Relaxed structures: VCoSi

A uniaxial stress strained VCoSi along [001]. Positive strain is tensile. Indices refer to the conventional cell of the ordered crystal (F-43m). The atoms and the rest of the lattice relaxed, so that the only stress is the imposed one.

VCoSi (F-43m), +1% uniaxial strain along [001], relaxed in PBE (VASP):
{"group": "I-4m2", "cell": {"a": 3.819, "c": 5.471}, "sites": [["Co", "2a", 0, 0, 0], ["Si", "2c", 0, 0.5, 0.25], ["V", "2d", 0, 0.5, 0.75]]}

VCoSi (F-43m), +2% uniaxial strain along [001], relaxed in PBE (VASP):
{"group": "I-4m2", "cell": {"a": 3.809, "c": 5.525}, "sites": [["Co", "2a", 0, 0, 0], ["Si", "2c", 0, 0.5, 0.25], ["V", "2d", 0, 0.5, 0.75]]}

VCoSi (F-43m), +3% uniaxial strain along [001], relaxed in PBE (VASP):
{"group": "I-4m2", "cell": {"a": 3.798, "c": 5.579}, "sites": [["Co", "2a", 0, 0, 0], ["Si", "2c", 0, 0.5, 0.25], ["V", "2d", 0, 0.5, 0.75]]}

VCoSi (F-43m), +3% uniaxial strain along [001], other dimensions held, relaxed in PBE (VASP):
{"group": "I-4m2", "cell": {"a": 3.83, "c": 5.579}, "sites": [["Co", "2a", 0, 0, 0], ["Si", "2c", 0, 0.5, 0.25], ["V", "2d", 0, 0.5, 0.75]]}
